Relaxed structures: V4Al3

Films of V4Al3 with (100) faces were cut to different thicknesses. Each has the bulk's composition, and bare surfaces. The in-plane lattice was held at the bulk's, and all atoms relaxed.

The (100) surface of V4Al3 (I4/mmm), 4.7 Å film, relaxed in r2SCAN:
21
Lattice="3.1301 0 0 0 20.2703 0 0 0 16.1154" pbc="T T F"
Al 1.565 4.191 6.477
Al 1.565 16.079 6.477
V 1.565 1.486 6.579
Al 1.565 10.135 6.641
V 1.565 18.784 6.579
V 1.565 7.293 6.763
V 1.565 12.977 6.763
Al 0 0 8.058
V 0 2.571 8.058
Al 0 5.646 8.058
V 0 8.49 8.058
V 0 11.78 8.058
Al 0 14.624 8.058
V 0 17.699 8.058
V 1.565 7.293 9.352
V 1.565 12.977 9.352
V 1.565 1.486 9.536
Al 1.565 10.135 9.475
V 1.565 18.784 9.536
Al 1.565 4.191 9.638
Al 1.565 16.079 9.638

The (100) surface of V4Al3 (I4/mmm), 4.7 Å film, relaxed in PBEsol:
21
Lattice="3.1164 0 0 0 20.2135 0 0 0 16.1154" pbc="T T F"
Al 1.558 4.194 6.451
Al 1.558 16.019 6.451
V 1.558 1.499 6.615
Al 1.558 10.107 6.624
V 1.558 18.715 6.615
V 1.558 7.294 6.762
V 1.558 12.919 6.762
Al 0 0 8.058
V 0 2.587 8.058
Al 0 5.648 8.058
V 0 8.466 8.058
V 0 11.747 8.058
Al 0 14.566 8.058
V 0 17.626 8.058
V 1.558 7.294 9.353
V 1.558 12.919 9.353
V 1.558 1.499 9.5
Al 1.558 10.107 9.492
V 1.558 18.715 9.5
Al 1.558 4.194 9.665
Al 1.558 16.019 9.665

The (100) surface of V4Al3 (I4/mmm), 6.2 Å film, relaxed in r2SCAN:
28
Lattice="3.1301 0 0 0 20.2703 0 0 0 17.6731" pbc="T T F"
V 1.565 7.26 6.438
Al 1.565 10.135 6.392
V 1.565 13.01 6.438
Al 1.565 4.249 6.58
Al 1.565 16.022 6.58
V 1.565 1.448 6.907
V 1.565 18.823 6.907
V 0 8.476 7.737
V 0 11.794 7.737
Al 0 5.84 8.027
Al 0 14.43 8.027
V 0 2.709 8.169
V 0 17.561 8.169
Al 0 0 8.476
Al 1.565 10.135 9.197
V 1.565 7.426 9.504
V 1.565 12.844 9.504
Al 1.565 4.295 9.646
Al 1.565 15.975 9.646
V 1.565 1.659 9.936
V 1.565 18.612 9.936
V 0 8.688 10.766
V 0 11.583 10.766
Al 0 5.886 11.093
Al 0 14.384 11.093
V 0 2.875 11.235
V 0 17.396 11.235
Al 0 0 11.281

The (100) surface of V4Al3 (I4/mmm), 6.2 Å film, relaxed in PBEsol:
28
Lattice="3.1164 0 0 0 20.2135 0 0 0 17.6731" pbc="T T F"
V 1.558 7.245 6.448
Al 1.558 10.107 6.378
V 1.558 12.969 6.448
Al 1.558 4.222 6.577
Al 1.558 15.991 6.577
V 1.558 1.43 6.934
V 1.558 18.783 6.934
V 0 8.458 7.733
V 0 11.756 7.733
Al 0 5.827 8.024
Al 0 14.386 8.024
V 0 2.693 8.181
V 0 17.521 8.181
Al 0 0 8.491
Al 1.558 10.107 9.182
V 1.558 7.414 9.492
V 1.558 12.8 9.492
Al 1.558 4.28 9.649
Al 1.558 15.934 9.649
V 1.558 1.649 9.94
V 1.558 18.564 9.94
V 0 8.676 10.739
V 0 11.537 10.739
Al 0 5.884 11.096
Al 0 14.329 11.096
V 0 2.862 11.225
V 0 17.352 11.225
Al 0 0 11.295

The (100) surface of V4Al3 (I4/mmm), 7.8 Å film, relaxed in r2SCAN:
35
Lattice="3.1301 0 0 0 20.2703 0 0 0 19.2308" pbc="T T F"
Al 1.565 4.354 6.512
Al 1.565 15.916 6.512
V 1.565 1.549 6.616
V 1.565 7.337 6.597
V 1.565 12.933 6.597
V 1.565 18.721 6.616
Al 1.565 10.135 6.71
V 0 2.687 8.005
V 0 8.451 8.021
V 0 11.819 8.021
V 0 17.583 8.005
Al 0 0 8.072
Al 0 5.807 8.116
Al 0 14.463 8.116
V 1.565 1.498 9.615
Al 1.565 4.18 9.615
V 1.565 7.332 9.615
Al 1.565 10.135 9.615
V 1.565 12.938 9.615
Al 1.565 16.09 9.615
V 1.565 18.773 9.615
Al 0 5.807 11.114
Al 0 14.463 11.114
Al 0 0 11.159
V 0 2.687 11.226
V 0 8.451 11.21
V 0 11.819 11.21
V 0 17.583 11.226
Al 1.565 10.135 12.521
V 1.565 1.549 12.615
V 1.565 7.337 12.634
V 1.565 12.933 12.634
V 1.565 18.721 12.615
Al 1.565 4.354 12.719
Al 1.565 15.916 12.719

The (100) surface of V4Al3 (I4/mmm), 7.8 Å film, relaxed in PBEsol:
35
Lattice="3.1164 0 0 0 20.2135 0 0 0 19.2308" pbc="T T F"
Al 1.558 4.338 6.497
Al 1.558 15.875 6.497
V 1.558 1.539 6.643
V 1.558 7.324 6.616
V 1.558 12.889 6.616
V 1.558 18.675 6.643
Al 1.558 10.107 6.708
V 0 2.678 8.014
V 0 8.429 8.027
V 0 11.784 8.027
V 0 17.535 8.014
Al 0 0 8.089
Al 0 5.792 8.118
Al 0 14.421 8.118
V 1.558 1.505 9.615
Al 1.558 4.162 9.615
V 1.558 7.324 9.615
Al 1.558 10.107 9.615
V 1.558 12.889 9.615
Al 1.558 16.051 9.615
V 1.558 18.708 9.615
Al 0 0 11.142
Al 0 5.792 11.113
Al 0 14.421 11.113
V 0 2.678 11.217
V 0 8.429 11.204
V 0 11.784 11.204
V 0 17.535 11.217
Al 1.558 10.107 12.523
V 1.558 1.539 12.587
V 1.558 7.324 12.614
V 1.558 12.889 12.614
V 1.558 18.675 12.587
Al 1.558 4.338 12.734
Al 1.558 15.875 12.734
